Cubic Ca2Pt from first principles

Ca2Pt was built from Ba2Pt (R-3m) by replacing Ba by Ca.

How was it computed?
The geometry is from PBEsol (VASP, 520 eV cutoff) under symmetry constraints. Single-point runs followed with the hybrid HSE06 (VASP). Values from the machine-learned potential SevenNet-l3i5 and r2SCAN (VASP) follow a separate relaxation.

Computing times, on virtual CPUs of a shared Intel Xeon server
Method | k-points | One run
PBEsol (VASP) | 9×9×9 | 56 s on 1 CPU
r2SCAN (VASP) | 9×9×9 | 1.9 min on 2 CPUs
HSE06 (VASP) | 8×8×8 | 8.8 min on 16 CPUs
RPA@r2SCAN (VASP) | n/a | 51 min on 8 CPUs
SevenNet-l3i5 | n/a | under 1 s on 1 CPU
One run is the wall time to compute the 3-atom cell from scratch, at fixed geometry with those k-points, plus any analysis of its bands, orbitals and charges, which differs between methods. HSE06 (VASP) takes its exact exchange from every second k-point along each axis. The RPA's time for a cell covers about twenty starts of its program, on the primitive cell and several k-meshes, which count as one run.

The cell's proportions changed by 96% as it relaxed. The Fermi velocity is from interpolated bands, which at times puts it 10 to 20% too low. HSE06 tends to make a metal's bands too wide and its moments too large, so a GGA is often nearer to measurement. The density of states is a broadened average over interpolated bands, and can be 20% or more from the value at the Fermi level itself.

Where are the atoms?
The crystal is cubic (Fm-3m). Its primitive cell in extended XYZ format, in Å:
3
Lattice="-1.4294 3.962 2.4318 0 0 -4.8635 -3.2591 -2.6683 2.4318" pbc="T T T"
Ca -1.887 2.304 0
Ca -2.802 -1.011 0
Pt 0 0 0

What does the calculation predict?
Property | PBEsol | HSE06 | SevenNet-l3i5 | r2SCAN
Formation energy (eV/atom) | −0.697 | n/a | −0.782 | −0.804
Volume per atom (Å³) | 27.12 | n/a | 29.17 | 27.92
Bulk modulus (GPa) | n/a | n/a | 42 | n/a
Density of states at E_F (states/eV per atom) | 0.25 | 0.24 | n/a | 0.23
Mean Fermi velocity (10⁵ m/s) | 4.4 | 5.6 | n/a | 4.8

It has no band gap in PBEsol, and the states at the Fermi level are mainly Ca d and Pt p. It has none in HSE06 either.

What is known of its stability?
At 0 K, SevenNet-l3i5 finds no imaginary vibration in a supercell of 24 atoms. The RPA's numerical error is about 5 meV per atom in a crystal with a clear gap and 15 in one without, or at times three times that, so it doesn't resolve smaller differences. In RPA@r2SCAN (VASP), at the PBEsol geometry and so with some strain energy, this crystal's formation energy from the elements is −0.694 eV/atom.